Relaxed structures: TiTaNbN3

Biaxial strain was applied to TiTaNbN3 in the (010) plane. Positive strain is tensile. Indices refer to the conventional cell of the ordered crystal (Imm2). The atoms and the rest of the lattice relaxed, so that the only stress is the imposed one.

TiTaNbN3 (Imm2), unstable to distortion according to a learned potential, relaxed in LDA (SIESTA):
{"group": "Imm2", "cell": {"a": 3.031, "b": 4.305, "c": 9.186}, "sites": [["N", "2a", 0, 0, 0.0068], ["N", "2a", 0, 0, 0.3392], ["N", "2a", 0, 0, 0.6559], ["Nb", "2b", 0, 0.5, 0.3322], ["Ta", "2b", 0, 0.5, 0.6725], ["Ti", "2b", 0, 0.5, 0.9934]]}

TiTaNbN3 (Imm2), +1.2% biaxial strain in the (010) plane, relaxed in r2SCAN (VASP):
{"group": "Imm2", "cell": {"a": 3.097, "b": 4.32, "c": 9.45}, "sites": [["N", "2a", 0, 0, 0.0124], ["N", "2a", 0, 0, 0.3397], ["N", "2a", 0, 0, 0.653], ["Nb", "2b", 0, 0.5, 0.3314], ["Ta", "2b", 0, 0.5, 0.6781], ["Ti", "2b", 0, 0.5, 0.9854]]}

TiTaNbN3 (Imm2), +1.2% biaxial strain in the (010) plane, relaxed in PBEsol (VASP):
{"group": "Imm2", "cell": {"a": 3.082, "b": 4.305, "c": 9.337}, "sites": [["N", "2a", 0, 0, 0.0076], ["N", "2a", 0, 0, 0.3388], ["N", "2a", 0, 0, 0.6567], ["Nb", "2b", 0, 0.5, 0.3327], ["Ta", "2b", 0, 0.5, 0.6732], ["Ti", "2b", 0, 0.5, 0.991]]}

TiTaNbN3 (Imm2), +1.2% biaxial strain in the (010) plane, relaxed in LDA (SIESTA):
{"group": "Imm2", "cell": {"a": 3.067, "b": 4.287, "c": 9.297}, "sites": [["N", "2a", 0, 0, 0.0082], ["N", "2a", 0, 0, 0.3385], ["N", "2a", 0, 0, 0.6563], ["Nb", "2b", 0, 0.5, 0.3327], ["Ta", "2b", 0, 0.5, 0.6731], ["Ti", "2b", 0, 0.5, 0.9911]]}

TiTaNbN3 (Imm2), +2.4% biaxial strain in the (010) plane, relaxed in r2SCAN (VASP):
{"group": "Imm2", "cell": {"a": 3.134, "b": 4.298, "c": 9.562}, "sites": [["N", "2a", 0, 0, 0.0147], ["N", "2a", 0, 0, 0.3393], ["N", "2a", 0, 0, 0.653], ["Nb", "2b", 0, 0.5, 0.3312], ["Ta", "2b", 0, 0.5, 0.6794], ["Ti", "2b", 0, 0.5, 0.9823]]}

TiTaNbN3 (Imm2), +2.4% biaxial strain in the (010) plane, relaxed in PBEsol (VASP):
{"group": "Imm2", "cell": {"a": 3.118, "b": 4.285, "c": 9.447}, "sites": [["N", "2a", 0, 0, 0.0105], ["N", "2a", 0, 0, 0.3385], ["N", "2a", 0, 0, 0.6564], ["Nb", "2b", 0, 0.5, 0.3329], ["Ta", "2b", 0, 0.5, 0.6753], ["Ti", "2b", 0, 0.5, 0.9863]]}

TiTaNbN3 (Imm2), +2.4% biaxial strain in the (010) plane, relaxed in LDA (SIESTA):
{"group": "Imm2", "cell": {"a": 3.104, "b": 4.268, "c": 9.407}, "sites": [["N", "2a", 0, 0, 0.01], ["N", "2a", 0, 0, 0.338], ["N", "2a", 0, 0, 0.6568], ["Nb", "2b", 0, 0.5, 0.3332], ["Ta", "2b", 0, 0.5, 0.674], ["Ti", "2b", 0, 0.5, 0.988]]}

TiTaNbN3 (Imm2), +3.6% biaxial strain in the (010) plane, relaxed in r2SCAN (VASP):
{"group": "Imm2", "cell": {"a": 3.17, "b": 4.276, "c": 9.674}, "sites": [["N", "2a", 0, 0, 0.0164], ["N", "2a", 0, 0, 0.3391], ["N", "2a", 0, 0, 0.6538], ["Nb", "2b", 0, 0.5, 0.3307], ["Ta", "2b", 0, 0.5, 0.6801], ["Ti", "2b", 0, 0.5, 0.9799]]}

TiTaNbN3 (Imm2), +3.6% biaxial strain in the (010) plane, relaxed in PBEsol (VASP):
{"group": "Imm2", "cell": {"a": 3.155, "b": 4.264, "c": 9.558}, "sites": [["N", "2a", 0, 0, 0.0135], ["N", "2a", 0, 0, 0.3382], ["N", "2a", 0, 0, 0.6561], ["Nb", "2b", 0, 0.5, 0.3328], ["Ta", "2b", 0, 0.5, 0.6775], ["Ti", "2b", 0, 0.5, 0.9818]]}

TiTaNbN3 (Imm2), +3.6% biaxial strain in the (010) plane, relaxed in LDA (SIESTA):
{"group": "Imm2", "cell": {"a": 3.14, "b": 4.246, "c": 9.517}, "sites": [["N", "2a", 0, 0, 0.0141], ["N", "2a", 0, 0, 0.3382], ["N", "2a", 0, 0, 0.6553], ["Nb", "2b", 0, 0.5, 0.3326], ["Ta", "2b", 0, 0.5, 0.6778], ["Ti", "2b", 0, 0.5, 0.982]]}

TiTaNbN3 (Imm2), +3.6% biaxial strain in the (010) plane, other dimensions held, relaxed in r2SCAN (VASP):
{"group": "Imm2", "cell": {"a": 3.17, "b": 4.344, "c": 9.674}, "sites": [["N", "2a", 0, 0, 0.0159], ["N", "2a", 0, 0, 0.3385], ["N", "2a", 0, 0, 0.6544], ["Nb", "2b", 0, 0.5, 0.3312], ["Ta", "2b", 0, 0.5, 0.6795], ["Ti", "2b", 0, 0.5, 0.9807]]}

TiTaNbN3 (Imm2), +3.6% biaxial strain in the (010) plane, other dimensions held, relaxed in PBEsol (VASP):
{"group": "Imm2", "cell": {"a": 3.155, "b": 4.324, "c": 9.558}, "sites": [["N", "2a", 0, 0, 0.0129], ["N", "2a", 0, 0, 0.3379], ["N", "2a", 0, 0, 0.6567], ["Nb", "2b", 0, 0.5, 0.333], ["Ta", "2b", 0, 0.5, 0.6769], ["Ti", "2b", 0, 0.5, 0.9826]]}

TiTaNbN3 (Imm2), +3.6% biaxial strain in the (010) plane, other dimensions held, relaxed in LDA (SIESTA):
{"group": "Imm2", "cell": {"a": 3.14, "b": 4.305, "c": 9.517}, "sites": [["N", "2a", 0, 0, 0.0132], ["N", "2a", 0, 0, 0.3376], ["N", "2a", 0, 0, 0.6562], ["Nb", "2b", 0, 0.5, 0.3331], ["Ta", "2b", 0, 0.5, 0.6767], ["Ti", "2b", 0, 0.5, 0.9832]]}
